Relaxed structures: Y3InN2

In Y3InN2, every Y atom was replaced by La, Gd, Yb or Lu. Each began in the structure of Y3InN2, and the atoms and the lattice relaxed within its symmetry.

Y3InN2 (P63/mmc), relaxed in optPBE-vdW (VASP):
{"group": "P6_3/mmc", "cell": {"a": 3.515, "c": 21.504}, "sites": [["In", "2b", 0, 0, 0.25], ["N", "4f", "1/3", "2/3", 0.5681], ["Y", "2a", 0, 0, 0], ["Y", "4f", "1/3", "2/3", 0.1268]]}

La3InN2 (P63/mmc), unstable to distortion according to a learned potential, relaxed in PBEsol (VASP):
{"group": "P6_3/mmc", "cell": {"a": 3.671, "c": 23.143}, "sites": [["In", "2b", 0, 0, 0.25], ["La", "2a", 0, 0, 0], ["La", "4f", "1/3", "2/3", 0.1255], ["N", "4f", "1/3", "2/3", 0.5709]]}

La3InN2 (P63/mmc), unstable to distortion according to a learned potential, relaxed in optPBE-vdW (VASP):
{"group": "P6_3/mmc", "cell": {"a": 3.753, "c": 23.284}, "sites": [["In", "2b", 0, 0, 0.25], ["La", "2a", 0, 0, 0], ["La", "4f", "1/3", "2/3", 0.1266], ["N", "4f", "1/3", "2/3", 0.5706]]}

Yb3InN2 (P63/mmc), relaxed in PBEsol (VASP):
{"group": "P6_3/mmc", "cell": {"a": 3.388, "c": 22.608}, "sites": [["In", "2b", 0, 0, 0.25], ["N", "4f", "1/3", "2/3", 0.5673], ["Yb", "2a", 0, 0, 0], ["Yb", "4f", "1/3", "2/3", 0.1163]]}

Yb3InN2 (P63/mmc), relaxed in optPBE-vdW (VASP):
{"group": "P6_3/mmc", "cell": {"a": 3.479, "c": 22.982}, "sites": [["In", "2b", 0, 0, 0.25], ["N", "4f", "1/3", "2/3", 0.5674], ["Yb", "2a", 0, 0, 0], ["Yb", "4f", "1/3", "2/3", 0.1157]]}

Lu3InN2 (P63/mmc), relaxed in PBEsol (VASP):
{"group": "P6_3/mmc", "cell": {"a": 3.364, "c": 20.697}, "sites": [["In", "2b", 0, 0, 0.25], ["Lu", "2a", 0, 0, 0], ["Lu", "4f", "1/3", "2/3", 0.1263], ["N", "4f", "1/3", "2/3", 0.5676]]}

Lu3InN2 (P63/mmc), relaxed in optPBE-vdW (VASP):
{"group": "P6_3/mmc", "cell": {"a": 3.416, "c": 20.914}, "sites": [["In", "2b", 0, 0, 0.25], ["Lu", "2a", 0, 0, 0], ["Lu", "4f", "1/3", "2/3", 0.1267], ["N", "4f", "1/3", "2/3", 0.5676]]}

La3InN2 (P63/mmc), held on the lattice of Y3InN2, relaxed in r2SCAN (VASP):
{"group": "P6_3/mmc", "cell": {"a": 3.504, "c": 21.378}, "sites": [["In", "2b", 0, 0, 0.25], ["La", "2a", 0, 0, 0], ["La", "4f", "1/3", "2/3", 0.1321], ["N", "4f", "1/3", "2/3", 0.5734]]}

La3InN2 (P63/mmc), held on the lattice of Y3InN2, relaxed in PBEsol (VASP):
{"group": "P6_3/mmc", "cell": {"a": 3.463, "c": 21.311}, "sites": [["In", "2b", 0, 0, 0.25], ["La", "2a", 0, 0, 0], ["La", "4f", "1/3", "2/3", 0.1319], ["N", "4f", "1/3", "2/3", 0.5737]]}

La3InN2 (P63/mmc), held on the lattice of Y3InN2, relaxed in optPBE-vdW (VASP):
{"group": "P6_3/mmc", "cell": {"a": 3.515, "c": 21.504}, "sites": [["In", "2b", 0, 0, 0.25], ["La", "2a", 0, 0, 0], ["La", "4f", "1/3", "2/3", 0.1324], ["N", "4f", "1/3", "2/3", 0.5732]]}
